Relaxed structures: LaPtAuGa2

In LaPtAuGa2, one Pt atom in 6 was replaced by Ni or Ir. All runs used one cell of 30 atoms, in which the atoms and the lattice relaxed.

LaPtAuGa2 (Cmme), relaxed in PBEsol:
{"group": "Cmme", "cell": {"a": 6.182, "b": 6.191, "c": 10.317}, "sites": [["Au", "4a", 0.25, 0, 0], ["Ga", "4b", 0.25, 0, 0.5], ["Ga", "4g", 0, 0.25, 0.8624], ["La", "4g", 0, 0.25, 0.2593], ["Pt", "4g", 0, 0.25, 0.6252]]}

Ni substituting for Pt in LaPtAuGa2 (Cmme), 1 in 6, relaxed in PBEsol:
{"group": "Cmm2", "cell": {"a": 6.149, "b": 18.564, "c": 10.261}, "sites": [["Au", "4c", 0.25, 0.25, 0.9989], ["Au", "8f", 0.2467, 0.0852, 0.9984], ["Ga", "2a", 0, 0, 0.8559], ["Ga", "2b", 0, 0.5, 0.131], ["Ga", "4c", 0.25, 0.25, 0.5005], ["Ga", "4e", 0, 0.1692, 0.1407], ["Ga", "4e", 0, 0.3322, 0.8576], ["Ga", "8f", 0.2383, 0.0766, 0.5066], ["La", "2a", 0, 0, 0.252], ["La", "2b", 0, 0.5, 0.745], ["La", "4e", 0, 0.1663, 0.738], ["La", "4e", 0, 0.3366, 0.264], ["Ni", "2a", 0, 0, 0.6309], ["Pt", "2b", 0, 0.5, 0.3706], ["Pt", "4e", 0, 0.1645, 0.379], ["Pt", "4e", 0, 0.3368, 0.6185]]}

Ni substituting for Pt in LaPtAuGa2 (Cmme), 1 in 6, relaxed in r2SCAN:
{"group": "Cmm2", "cell": {"a": 6.207, "b": 18.761, "c": 10.3}, "sites": [["Au", "4c", 0.25, 0.25, 0.999], ["Au", "8f", 0.2469, 0.0854, 0.9986], ["Ga", "2a", 0, 0, 0.8562], ["Ga", "2b", 0, 0.5, 0.1309], ["Ga", "4c", 0.25, 0.25, 0.5002], ["Ga", "4e", 0, 0.1694, 0.1407], ["Ga", "4e", 0, 0.332, 0.8573], ["Ga", "8f", 0.2379, 0.0763, 0.5068], ["La", "2a", 0, 0, 0.2511], ["La", "2b", 0, 0.5, 0.7458], ["La", "4e", 0, 0.1662, 0.7383], ["La", "4e", 0, 0.3367, 0.2638], ["Ni", "2a", 0, 0, 0.6307], ["Pt", "2b", 0, 0.5, 0.3712], ["Pt", "4e", 0, 0.1645, 0.3797], ["Pt", "4e", 0, 0.3367, 0.6174]]}

Ir substituting for Pt in LaPtAuGa2 (Cmme), 1 in 6, relaxed in PBEsol:
{"group": "Cmm2", "cell": {"a": 6.121, "b": 18.8, "c": 10.269}, "sites": [["Au", "4c", 0.25, 0.25, 0.9993], ["Au", "8f", 0.2484, 0.4074, 0.0007], ["Ga", "2a", 0, 0, 0.8828], ["Ga", "2b", 0, 0.5, 0.1182], ["Ga", "4c", 0.25, 0.25, 0.5005], ["Ga", "4e", 0, 0.173, 0.1465], ["Ga", "4e", 0, 0.3265, 0.8517], ["Ga", "8f", 0.2461, 0.0744, 0.5006], ["Ir", "2a", 0, 0, 0.6455], ["La", "2a", 0, 0, 0.244], ["La", "2b", 0, 0.5, 0.7528], ["La", "4e", 0, 0.1606, 0.7346], ["La", "4e", 0, 0.3368, 0.2663], ["Pt", "2b", 0, 0.5, 0.3579], ["Pt", "4e", 0, 0.1631, 0.3839], ["Pt", "4e", 0, 0.3377, 0.614]]}

Ir substituting for Pt in LaPtAuGa2 (Cmme), 1 in 6, relaxed in r2SCAN:
{"group": "Cmm2", "cell": {"a": 6.227, "b": 18.815, "c": 10.332}, "sites": [["Au", "4c", 0.25, 0.25, 0.9996], ["Au", "8f", 0.2489, 0.4108, 0.0006], ["Ga", "2a", 0, 0, 0.8737], ["Ga", "2b", 0, 0.5, 0.1255], ["Ga", "4c", 0.25, 0.25, 0.4999], ["Ga", "4e", 0, 0.1709, 0.1431], ["Ga", "4e", 0, 0.3287, 0.8556], ["Ga", "8f", 0.2467, 0.0767, 0.5011], ["Ir", "2a", 0, 0, 0.638], ["La", "2a", 0, 0, 0.2486], ["La", "2b", 0, 0.5, 0.7487], ["La", "4e", 0, 0.1624, 0.7364], ["La", "4e", 0, 0.3355, 0.2643], ["Pt", "2b", 0, 0.5, 0.3645], ["Pt", "4e", 0, 0.1641, 0.3812], ["Pt", "4e", 0, 0.3359, 0.617]]}
